Relaxed structures: W6PtRh

A uniaxial stress strained W6PtRh along [001]. Positive strain is tensile. The atoms and the rest of the lattice relaxed, so that the only stress is the imposed one.

W6PtRh (P4/mmm), -2% uniaxial strain along [001], relaxed in r2SCAN (VASP):
{"group": "P4/mmm", "cell": {"a": 3.997, "c": 7.763}, "sites": [["Pt", "1a", 0, 0, 0], ["Rh", "1b", 0, 0, 0.5], ["W", "1c", 0.5, 0.5, 0], ["W", "1d", 0.5, 0.5, 0.5], ["W", "4i", 0, 0.5, 0.252]]}

W6PtRh (P4/mmm), -2% uniaxial strain along [001], relaxed in PBEsol (GPAW):
{"group": "P4/mmm", "cell": {"a": 3.976, "c": 7.713}, "sites": [["Pt", "1a", 0, 0, 0], ["Rh", "1b", 0, 0, 0.5], ["W", "1c", 0.5, 0.5, 0], ["W", "1d", 0.5, 0.5, 0.5], ["W", "4i", 0, 0.5, 0.2518]]}

W6PtRh (P4/mmm), -1% uniaxial strain along [001], relaxed in r2SCAN (VASP):
{"group": "P4/mmm", "cell": {"a": 3.979, "c": 7.843}, "sites": [["Pt", "1a", 0, 0, 0], ["Rh", "1b", 0, 0, 0.5], ["W", "1c", 0.5, 0.5, 0], ["W", "1d", 0.5, 0.5, 0.5], ["W", "4i", 0, 0.5, 0.2519]]}

W6PtRh (P4/mmm), -1% uniaxial strain along [001], relaxed in PBEsol (GPAW):
{"group": "P4/mmm", "cell": {"a": 3.958, "c": 7.792}, "sites": [["Pt", "1a", 0, 0, 0], ["Rh", "1b", 0, 0, 0.5], ["W", "1c", 0.5, 0.5, 0], ["W", "1d", 0.5, 0.5, 0.5], ["W", "4i", 0, 0.5, 0.2517]]}

W6PtRh (P4/mmm), +1% uniaxial strain along [001], relaxed in r2SCAN (VASP):
{"group": "P4/mmm", "cell": {"a": 3.946, "c": 8.001}, "sites": [["Pt", "1a", 0, 0, 0], ["Rh", "1b", 0, 0, 0.5], ["W", "1c", 0.5, 0.5, 0], ["W", "1d", 0.5, 0.5, 0.5], ["W", "4i", 0, 0.5, 0.2516]]}

W6PtRh (P4/mmm), +1% uniaxial strain along [001], relaxed in PBEsol (GPAW):
{"group": "P4/mmm", "cell": {"a": 3.927, "c": 7.95}, "sites": [["Pt", "1a", 0, 0, 0], ["Rh", "1b", 0, 0, 0.5], ["W", "1c", 0.5, 0.5, 0], ["W", "1d", 0.5, 0.5, 0.5], ["W", "4i", 0, 0.5, 0.2514]]}

W6PtRh (P4/mmm), +2% uniaxial strain along [001], relaxed in r2SCAN (VASP):
{"group": "P4/mmm", "cell": {"a": 3.931, "c": 8.08}, "sites": [["Pt", "1a", 0, 0, 0], ["Rh", "1b", 0, 0, 0.5], ["W", "1c", 0.5, 0.5, 0], ["W", "1d", 0.5, 0.5, 0.5], ["W", "4i", 0, 0.5, 0.2514]]}

W6PtRh (P4/mmm), +2% uniaxial strain along [001], relaxed in PBEsol (GPAW):
{"group": "P4/mmm", "cell": {"a": 3.912, "c": 8.028}, "sites": [["Pt", "1a", 0, 0, 0], ["Rh", "1b", 0, 0, 0.5], ["W", "1c", 0.5, 0.5, 0], ["W", "1d", 0.5, 0.5, 0.5], ["W", "4i", 0, 0.5, 0.2513]]}

W6PtRh (P4/mmm), +2% uniaxial strain along [001], other dimensions held, relaxed in r2SCAN (VASP):
{"group": "P4/mmm", "cell": {"a": 3.962, "c": 8.08}, "sites": [["Pt", "1a", 0, 0, 0], ["Rh", "1b", 0, 0, 0.5], ["W", "1c", 0.5, 0.5, 0], ["W", "1d", 0.5, 0.5, 0.5], ["W", "4i", 0, 0.5, 0.2514]]}

W6PtRh (P4/mmm), +2% uniaxial strain along [001], other dimensions held, relaxed in PBEsol (GPAW):
{"group": "P4/mmm", "cell": {"a": 3.942, "c": 8.028}, "sites": [["Pt", "1a", 0, 0, 0], ["Rh", "1b", 0, 0, 0.5], ["W", "1c", 0.5, 0.5, 0], ["W", "1d", 0.5, 0.5, 0.5], ["W", "4i", 0, 0.5, 0.2513]]}
